Relaxed structures: LiTaO3

Biaxial strain was applied to LiTaO3 in the (0001) plane. Positive strain is tensile. The atoms and the rest of the lattice relaxed, so that the only stress is the imposed one.

LiTaO3 (R-3c), +1.5% biaxial strain in the (0001) plane, relaxed in r2SCAN (VASP):
{"group": "R-3c", "cell": {"a": 5.265, "c": 13.555}, "sites": [["Li", "6a", 0, 0, 0.25], ["O", "18e", 0, 0.3832, 0.25], ["Ta", "6b", 0, 0, 0]]}

LiTaO3 (R-3c), +1.5% biaxial strain in the (0001) plane, relaxed in PBEsol (VASP):
{"group": "R-3c", "cell": {"a": 5.268, "c": 13.529}, "sites": [["Li", "6a", 0, 0, 0.25], ["O", "18e", 0, 0.3846, 0.25], ["Ta", "6b", 0, 0, 0]]}

LiTaO3 (R-3c), +3% biaxial strain in the (0001) plane, relaxed in r2SCAN (VASP):
{"group": "R-3c", "cell": {"a": 5.343, "c": 13.419}, "sites": [["Li", "6a", 0, 0, 0.25], ["O", "18e", 0, 0.3885, 0.25], ["Ta", "6b", 0, 0, 0]]}

LiTaO3 (R-3c), +3% biaxial strain in the (0001) plane, relaxed in PBEsol (VASP):
{"group": "R-3c", "cell": {"a": 5.345, "c": 13.397}, "sites": [["Li", "6a", 0, 0, 0.25], ["O", "18e", 0, 0.3903, 0.75], ["Ta", "6b", 0, 0, 0]]}

LiTaO3 (R-3c), +4.5% biaxial strain in the (0001) plane, relaxed in r2SCAN (VASP):
{"group": "R-3c", "cell": {"a": 5.42, "c": 13.298}, "sites": [["Li", "6a", 0, 0, 0.25], ["O", "18e", 0, 0.3947, 0.75], ["Ta", "6b", 0, 0, 0]]}

LiTaO3 (R-3c), +4.5% biaxial strain in the (0001) plane, relaxed in PBEsol (VASP):
{"group": "R-3c", "cell": {"a": 5.423, "c": 13.278}, "sites": [["Li", "6a", 0, 0, 0.25], ["O", "18e", 0, 0.3969, 0.25], ["Ta", "6b", 0, 0, 0]]}

LiTaO3 (R-3c), +4.5% biaxial strain in the (0001) plane, other dimensions held, relaxed in r2SCAN (VASP):
{"group": "R-3c", "cell": {"a": 5.42, "c": 13.7}, "sites": [["Li", "6a", 0, 0, 0.25], ["O", "18e", 0, 0.3998, 0.75], ["Ta", "6b", 0, 0, 0]]}

LiTaO3 (R-3c), +4.5% biaxial strain in the (0001) plane, other dimensions held, relaxed in PBEsol (VASP):
{"group": "R-3c", "cell": {"a": 5.423, "c": 13.677}, "sites": [["Li", "6a", 0, 0, 0.25], ["O", "18e", 0, 0.4024, 0.25], ["Ta", "6b", 0, 0, 0]]}
